Relaxed structures: SnF4

In SnF4 at 2 GPa, every Sn atom was replaced by Si or Ge. Each began in the structure of SnF4, and the atoms and the lattice relaxed at 2 GPa within its symmetry.

SiF4 (I4/mmm), at 2 GPa, relaxed in r2SCAN+D3(BJ) (VASP) (doubtful):
{"group": "I4/mmm", "cell": {"a": 3.542, "c": 7.715}, "sites": [["F", "4c", 0, 0.5, 0], ["F", "4e", 0, 0, 0.2055], ["Si", "2a", 0, 0, 0]]}

SiF4 (I4/mmm), at 2 GPa, relaxed in PBE+D3(BJ) (Quantum ESPRESSO):
{"group": "I4/mmm", "cell": {"a": 3.585, "c": 8.336}, "sites": [["F", "4c", 0, 0.5, 0], ["F", "4e", 0, 0, 0.1913], ["Si", "2a", 0, 0, 0]]}
